Relaxed structures: SiP

A second layer was laid on a sheet of SiP, in different stackings. The atoms and the in-plane lattice relaxed, and the threefold axis kept the layers from sliding.

A sheet of SiP, relaxed in HSE06+D3 (VASP):
4
Lattice="-3.4994 0 0 1.7497 -3.0305 0 0 0 17.4101" pbc="T T F"
P 0 -2.02 6.526
Si -1.75 -1.01 7.525
Si -1.75 -1.01 9.885
P 0 -2.02 10.884

A sheet of SiP, relaxed in rVV10 (VASP):
4
Lattice="-3.5483 0 0 1.7742 -3.073 0 0 0 17.4101" pbc="T T F"
P 0 -2.049 6.496
Si -1.774 -1.024 7.512
Si -1.774 -1.024 9.898
P 0 -2.049 10.915

A sheet of SiP, relaxed in r2SCAN+D3(BJ) (our DFT code):
4
Lattice="-3.507 0 0 1.7535 -3.0371 0 0 0 17.4101" pbc="T T F"
P 0 -2.025 6.524
Si -1.753 -1.012 7.525
Si -1.753 -1.012 9.886
P 0 -2.025 10.886

A sheet of SiP, relaxed in LDA (GPAW):
4
Lattice="-3.4793 0 0 1.7397 -3.0132 0 0 0 17.4101" pbc="T T F"
P 0 -2.009 6.513
Si -1.74 -1.004 7.53
Si -1.74 -1.004 9.88
P 0 -2.009 10.898

A sheet of SiP, relaxed in vdW-DF3-opt2 (Quantum ESPRESSO):
4
Lattice="-3.5184 0 0 1.7592 -3.047 0 0 0 17.4101" pbc="T T F"
P 0 -2.031 6.494
Si -1.759 -1.016 7.52
Si -1.759 -1.016 9.891
P 0 -2.031 10.917

A sheet of SiP, two layers, parallel, P over P, relaxed in HSE06+D3 (VASP):
8
Lattice="-3.497 0 0 1.7485 -3.0285 0 0 0 25.4993" pbc="T T F"
P -1.749 -1.01 6.401
Si 0 0 7.4
Si 0 0 9.759
P -1.749 -1.01 10.758
P -1.749 -1.01 14.741
Si 0 0 15.74
Si 0 0 18.099
P -1.749 -1.01 19.099

A sheet of SiP, two layers, parallel, P over P, relaxed in rVV10 (VASP):
8
Lattice="-3.5484 0 0 1.7742 -3.073 0 0 0 25.4993" pbc="T T F"
P -1.774 -1.024 6.418
Si 0 0 7.433
Si 0 0 9.819
P -1.774 -1.024 10.835
P -1.774 -1.024 14.664
Si 0 0 15.681
Si 0 0 18.066
P -1.774 -1.024 19.082

A sheet of SiP, two layers, parallel, P over P, relaxed in r2SCAN+D3(BJ) (our DFT code):
8
Lattice="-3.5049 0 0 1.7525 -3.0353 0 0 0 25.4993" pbc="T T F"
P -1.752 -1.012 6.429
Si 0 0 7.43
Si 0 0 9.79
P -1.752 -1.012 10.79
P -1.752 -1.012 14.709
Si 0 0 15.709
Si 0 0 18.069
P -1.752 -1.012 19.07

A sheet of SiP, two layers, parallel, P over P, relaxed in LDA (GPAW):
8
Lattice="-3.4791 0 0 1.7395 -3.013 0 0 0 25.4993" pbc="T T F"
P -1.74 -1.004 6.44
Si 0 0 7.458
Si 0 0 9.807
P -1.74 -1.004 10.826
P -1.74 -1.004 14.673
Si 0 0 15.692
Si 0 0 18.042
P -1.74 -1.004 19.059

A sheet of SiP, two layers, parallel, P over P, relaxed in vdW-DF3-opt2 (Quantum ESPRESSO):
8
Lattice="-3.5178 0 0 1.7589 -3.0465 0 0 0 25.4993" pbc="T T F"
P -1.759 -1.016 6.412
Si 0 0 7.438
Si 0 0 9.81
P -1.759 -1.016 10.837
P -1.759 -1.016 14.662
Si 0 0 15.69
Si 0 0 18.061
P -1.759 -1.016 19.087

A sheet of SiP, two layers, parallel, P over Si, relaxed in HSE06+D3 (VASP):
8
Lattice="-3.4988 0 0 1.7494 -3.03 0 0 0 24.7993" pbc="T T F"
P -1.749 -1.01 6.311
Si 0 0 7.31
Si 0 0 9.669
P -1.749 -1.01 10.666
P 0 0 14.133
Si 0 -2.02 15.13
Si 0 -2.02 17.489
P 0 0 18.488

A sheet of SiP, two layers, parallel, P over Si, relaxed in rVV10 (VASP):
8
Lattice="-3.5517 0 0 1.7759 -3.0759 0 0 0 24.7993" pbc="T T F"
P -1.776 -1.025 6.357
Si 0 0 7.372
Si 0 0 9.757
P -1.776 -1.025 10.772
P 0 0 14.028
Si 0 -2.051 15.042
Si 0 -2.051 17.427
P 0 0 18.442

A sheet of SiP, two layers, parallel, P over Si, relaxed in r2SCAN+D3(BJ) (our DFT code):
8
Lattice="-3.5072 0 0 1.7536 -3.0374 0 0 0 24.7993" pbc="T T F"
P -1.754 -1.012 6.397
Si 0 0 7.397
Si 0 0 9.756
P -1.754 -1.012 10.755
P 0 0 14.045
Si 0 -2.025 15.043
Si 0 -2.025 17.402
P 0 0 18.402

A sheet of SiP, two layers, parallel, P over Si, relaxed in LDA (GPAW):
8
Lattice="-3.4829 0 0 1.7415 -3.0163 0 0 0 24.7993" pbc="T T F"
P -1.741 -1.005 6.499
Si 0 0 7.515
Si 0 0 9.864
P -1.741 -1.005 10.883
P 0 0 13.918
Si 0 -2.011 14.935
Si 0 -2.011 17.284
P 0 0 18.3

A sheet of SiP, two layers, parallel, P over Si, relaxed in vdW-DF3-opt2 (Quantum ESPRESSO):
8
Lattice="-3.5221 0 0 1.761 -3.0502 0 0 0 24.7993" pbc="T T F"
P -1.761 -1.017 6.411
Si 0 0 7.436
Si 0 0 9.806
P -1.761 -1.017 10.833
P 0 0 13.967
Si 0 -2.033 14.992
Si 0 -2.033 17.363
P 0 0 18.388

A sheet of SiP, two layers, turned 180°, P over Si, relaxed in HSE06+D3 (VASP):
8
Lattice="-3.4983 0 0 1.7491 -3.0296 0 0 0 24.7993" pbc="T T F"
P -1.749 -1.01 6.299
Si 0 0 7.298
Si 0 0 9.657
P -1.749 -1.01 10.655
P 0 0 14.144
Si -1.749 -1.01 15.142
Si -1.749 -1.01 17.501
P 0 0 18.5

A sheet of SiP, two layers, turned 180°, P over Si, relaxed in rVV10 (VASP):
8
Lattice="-3.5504 0 0 1.7752 -3.0748 0 0 0 24.7993" pbc="T T F"
P -1.775 -1.025 6.333
Si 0 0 7.349
Si 0 0 9.733
P -1.775 -1.025 10.749
P 0 0 14.051
Si -1.775 -1.025 15.066
Si -1.775 -1.025 17.451
P 0 0 18.466

A sheet of SiP, two layers, turned 180°, P over Si, relaxed in r2SCAN+D3(BJ) (our DFT code):
8
Lattice="-3.5064 0 0 1.7532 -3.0366 0 0 0 24.7993" pbc="T T F"
P -1.753 -1.012 6.38
Si 0 0 7.38
Si 0 0 9.739
P -1.753 -1.012 10.738
P 0 0 14.061
Si -1.753 -1.012 15.06
Si -1.753 -1.012 17.419
P 0 0 18.42

A sheet of SiP, two layers, turned 180°, P over Si, relaxed in LDA (GPAW):
8
Lattice="-3.481 0 0 1.7405 -3.0146 0 0 0 24.7993" pbc="T T F"
P -1.741 -1.005 6.458
Si 0 0 7.475
Si 0 0 9.824
P -1.741 -1.005 10.843
P 0 0 13.956
Si -1.741 -1.005 14.975
Si -1.741 -1.005 17.324
P 0 0 18.341

A sheet of SiP, two layers, turned 180°, P over Si, relaxed in vdW-DF3-opt2 (Quantum ESPRESSO):
8
Lattice="-3.5202 0 0 1.7601 -3.0486 0 0 0 24.7993" pbc="T T F"
P -1.76 -1.016 6.377
Si 0 0 7.403
Si 0 0 9.773
P -1.76 -1.016 10.8
P 0 0 13.999
Si -1.76 -1.016 15.026
Si -1.76 -1.016 17.397
P 0 0 18.422

A sheet of SiP, two layers, turned 180°, P over a hollow, relaxed in HSE06+D3 (VASP):
8
Lattice="-3.4998 0 0 1.7499 -3.0309 0 0 0 24.7993" pbc="T T F"
P -1.75 -1.01 6.305
Si 0 0 7.304
Si 0 0 9.663
P -1.75 -1.01 10.66
P 0 -2.021 14.139
Si 0 0 15.136
Si 0 0 17.495
P 0 -2.021 18.494

A sheet of SiP, two layers, turned 180°, P over a hollow, relaxed in rVV10 (VASP):
8
Lattice="-3.5534 0 0 1.7767 -3.0773 0 0 0 24.7993" pbc="T T F"
P -1.777 -1.026 6.381
Si 0 0 7.395
Si 0 0 9.78
P -1.777 -1.026 10.793
P 0 -2.052 14.006
Si 0 0 15.019
Si 0 0 17.405
P 0 -2.052 18.419

A sheet of SiP, two layers, turned 180°, P over a hollow, relaxed in r2SCAN+D3(BJ) (our DFT code):
8
Lattice="-3.5081 0 0 1.754 -3.0381 0 0 0 24.7993" pbc="T T F"
P -1.754 -1.013 6.405
Si 0 0 7.405
Si 0 0 9.765
P -1.754 -1.013 10.762
P 0 -2.025 14.037
Si 0 0 15.035
Si 0 0 17.394
P 0 -2.025 18.394

A sheet of SiP, two layers, turned 180°, P over a hollow, relaxed in LDA (GPAW):
8
Lattice="-3.4861 0 0 1.743 -3.0191 0 0 0 24.7993" pbc="T T F"
P -1.743 -1.006 6.538
Si 0 0 7.552
Si 0 0 9.902
P -1.743 -1.006 10.918
P 0 -2.013 13.881
Si 0 0 14.898
Si 0 0 17.247
P 0 -2.013 18.261

A sheet of SiP, two layers, turned 180°, P over a hollow, relaxed in vdW-DF3-opt2 (Quantum ESPRESSO):
8
Lattice="-3.5245 0 0 1.7622 -3.0523 0 0 0 24.7993" pbc="T T F"
P -1.762 -1.017 6.444
Si 0 0 7.468
Si 0 0 9.839
P -1.762 -1.017 10.862
P 0 -2.035 13.937
Si 0 0 14.96
Si 0 0 17.331
P 0 -2.035 18.355
